Relaxed structures: Pt3Se4Te2

In Pt3Se4Te2, one Te atom in 8 (site 1 of 2) was replaced by As, I or Bi. All runs used one cell of 36 atoms, in which the atoms and the lattice relaxed.

As substituting for Te (site 1 of 2) in Pt3Se4Te2 (P3m1), 1 in 8, relaxed in PBE+D3(BJ) (VASP):
{"group": "P3m1", "cell": {"a": 7.721, "c": 14.563}, "sites": [["As", "1a", 0, 0, 0.0872], ["Pt", "1b", "1/3", "2/3", 0], ["Pt", "1b", "1/3", "2/3", 0.334], ["Pt", "1b", "1/3", "2/3", 0.6587], ["Pt", "3d", 0.3275, 0.1637, 0.0011], ["Pt", "3d", 0.3328, 0.1664, 0.3364], ["Pt", "3d", 0.3336, 0.1668, 0.6583], ["Se", "1a", 0, 0, 0.4218], ["Se", "1c", "2/3", "1/3", 0.2526], ["Se", "1c", "2/3", "1/3", 0.5701], ["Se", "1c", "2/3", "1/3", 0.9113], ["Se", "3d", 0.0019, 0.5009, 0.4207], ["Se", "3d", 0.1644, 0.3289, 0.2505], ["Se", "3d", 0.1655, 0.331, 0.9139], ["Se", "3d", 0.1668, 0.3337, 0.5706], ["Te", "1a", 0, 0, 0.7547], ["Te", "3d", 0.5005, 0.001, 0.7553], ["Te", "3d", 0.5005, 0.001, 0.0965]]}

I substituting for Te (site 1 of 2) in Pt3Se4Te2 (P3m1), 1 in 8, relaxed in PBE+D3(BJ) (VASP):
{"group": "P3m1", "cell": {"a": 7.757, "c": 14.667}, "sites": [["I", "1a", 0, 0, 0.0989], ["Pt", "1b", "1/3", "2/3", 0.3403], ["Pt", "1b", "1/3", "2/3", 0.658], ["Pt", "1b", "1/3", "2/3", 0.9966], ["Pt", "3d", 0.333, 0.1665, 0.6574], ["Pt", "3d", 0.3338, 0.1669, 0.3389], ["Pt", "3d", 0.3357, 0.1679, 0.9953], ["Se", "1a", 0, 0, 0.4228], ["Se", "1c", "2/3", "1/3", 0.2555], ["Se", "1c", "2/3", "1/3", 0.5708], ["Se", "1c", "2/3", "1/3", 0.9117], ["Se", "3d", 0.1668, 0.3336, 0.5709], ["Se", "3d", 0.1671, 0.3343, 0.9089], ["Se", "3d", 0.1681, 0.3363, 0.2564], ["Se", "3d", 0.5003, 0.0007, 0.4235], ["Te", "1a", 0, 0, 0.7531], ["Te", "3d", 0.5001, 0.0003, 0.0931], ["Te", "3d", 0.5006, 0.0012, 0.753]]}

Bi substituting for Te (site 1 of 2) in Pt3Se4Te2 (P3m1), 1 in 8, relaxed in PBE+D3(BJ) (VASP):
{"group": "P3m1", "cell": {"a": 7.749, "c": 14.66}, "sites": [["Bi", "1a", 0, 0, 0.1022], ["Pt", "1b", "1/3", "2/3", 0.3384], ["Pt", "1b", "1/3", "2/3", 0.6574], ["Pt", "1b", "1/3", "2/3", 0.998], ["Pt", "3d", 0.3329, 0.1665, 0.6578], ["Pt", "3d", 0.3337, 0.1668, 0.339], ["Pt", "3d", 0.3371, 0.1685, 0.9958], ["Se", "1a", 0, 0, 0.4241], ["Se", "1c", "2/3", "1/3", 0.2549], ["Se", "1c", "2/3", "1/3", 0.5707], ["Se", "1c", "2/3", "1/3", 0.8998], ["Se", "3d", 0.1655, 0.331, 0.9125], ["Se", "3d", 0.1658, 0.3317, 0.2554], ["Se", "3d", 0.1665, 0.3329, 0.5709], ["Se", "3d", 0.5001, 0.0002, 0.4231], ["Te", "1a", 0, 0, 0.7537], ["Te", "3d", 0.5003, 0.0006, 0.7533], ["Te", "3d", 0.5014, 0.0028, 0.0926]]}
